Relaxed structures: Hf4Nb2CN5

In Hf4Nb2CN5, every Hf atom was replaced by Ti or Zr. Each began in the structure of Hf4Nb2CN5, and the atoms and the lattice relaxed within its symmetry.

Ti4Nb2CN5 (P-3m1), relaxed in PBEsol (VASP):
{"group": "P-3m1", "cell": {"a": 2.953, "c": 15.602}, "sites": [["C", "1a", 0, 0, 0], ["N", "1b", 0, 0, 0.5], ["N", "2c", 0, 0, 0.1664], ["N", "2c", 0, 0, 0.3365], ["Nb", "2d", "1/3", "2/3", 0.2501], ["Ti", "2d", "1/3", "2/3", 0.5792], ["Ti", "2d", "1/3", "2/3", 0.9211]]}

Zr4Nb2CN5 (P-3m1), relaxed in PBEsol (VASP):
{"group": "P-3m1", "cell": {"a": 3.107, "c": 16.427}, "sites": [["C", "1a", 0, 0, 0], ["N", "1b", 0, 0, 0.5], ["N", "2c", 0, 0, 0.174], ["N", "2c", 0, 0, 0.331], ["Nb", "2d", "1/3", "2/3", 0.251], ["Zr", "2d", "1/3", "2/3", 0.5819], ["Zr", "2d", "1/3", "2/3", 0.9175]]}

Ti4Nb2CN5 (P-3m1), held on the lattice of Hf4Nb2CN5, relaxed in r2SCAN (VASP):
{"group": "P-3m1", "cell": {"a": 3.098, "c": 16.401}, "sites": [["C", "1a", 0, 0, 0], ["N", "1b", 0, 0, 0.5], ["N", "2c", 0, 0, 0.1686], ["N", "2c", 0, 0, 0.3358], ["Nb", "2d", "1/3", "2/3", 0.2504], ["Ti", "2d", "1/3", "2/3", 0.579], ["Ti", "2d", "1/3", "2/3", 0.9226]]}

Ti4Nb2CN5 (P-3m1), held on the lattice of Hf4Nb2CN5, relaxed in PBEsol (VASP):
{"group": "P-3m1", "cell": {"a": 3.081, "c": 16.289}, "sites": [["C", "1a", 0, 0, 0], ["N", "1b", 0, 0, 0.5], ["N", "2c", 0, 0, 0.1688], ["N", "2c", 0, 0, 0.3353], ["Nb", "2d", "1/3", "2/3", 0.2504], ["Ti", "2d", "1/3", "2/3", 0.5791], ["Ti", "2d", "1/3", "2/3", 0.9222]]}
